Relaxed structures: Ta2O5

One point defect at a time was put into Ta2O5: O vacancy (site 2 of 3); Ta vacancy; O interstitial. The perfect cell has 28 atoms. Its lattice was held, and the atoms relaxed.

A neutral O vacancy (site 2 of 3) in Ta2O5 (Cmmm), 28-atom cell, relaxed in PBEsol (VASP):
27
Lattice="0 -7.731 0 1.9734 -3.8655 6.4934 -7.6907 3.8655 0.0599" pbc="T T T"
O -0.978 -3.865 0.821
O -0.954 0 0.828
O -4.796 -3.865 0.88
O -4.793 0 0.918
O -2.873 -5.795 1.338
O -6.735 -1.932 1.32
O -2.873 -1.936 1.338
O -6.735 1.932 1.32
Ta -6.722 -3.865 1.403
Ta -2.874 -3.865 1.359
Ta -6.718 0 1.39
Ta -2.856 0 1.398
O 0.893 -7.731 3.24
O -2.718 -7.731 3.298
O -2.919 -3.865 3.301
O -6.674 0 3.296
Ta 0.996 -3.865 5.149
O 0.88 -9.652 5.174
Ta -2.821 -7.731 5.206
Ta 0.991 -7.731 5.157
O 0.88 -5.81 5.174
Ta -2.831 -3.865 5.186
O -2.727 -5.81 5.253
O -2.727 -1.921 5.253
O -4.765 -7.731 5.683
O -4.761 -3.865 5.697
O -0.914 -3.865 5.694

A neutral O interstitial in Ta2O5 (Cmmm), 28-atom cell, relaxed in PBEsol (VASP):
29
Lattice="0 -7.731 0 1.9734 -3.8655 6.4934 -7.6907 3.8655 0.0599" pbc="T T T"
O -4.788 -3.868 0.847
O -0.952 -3.865 0.796
O -0.979 -0.003 0.794
O -4.79 -0.003 0.9
O -2.851 -5.805 1.334
O -2.851 -1.941 1.336
Ta -6.727 -3.892 1.366
Ta -2.889 -3.888 1.366
O -6.738 -1.948 1.409
Ta -6.702 -0.027 1.403
Ta -2.867 -0.023 1.384
O -6.737 1.929 1.401
O 0.985 -3.863 3.247
O -2.854 -7.731 3.279
O 0.235 -7.739 3.257
O -5.953 -3.874 3.297
O -2.867 -3.866 3.274
O 1.022 -5.794 5.147
O 1.02 -9.648 5.15
Ta -2.828 -7.711 5.187
Ta 1.01 -7.695 5.187
O -2.865 -5.792 5.218
Ta -2.85 -3.845 5.169
Ta 0.984 -3.828 5.151
O -2.865 -1.925 5.218
O -0.929 -7.727 5.706
O -0.927 -3.864 5.654
O -4.765 -7.729 5.758
O -4.738 -3.864 5.76
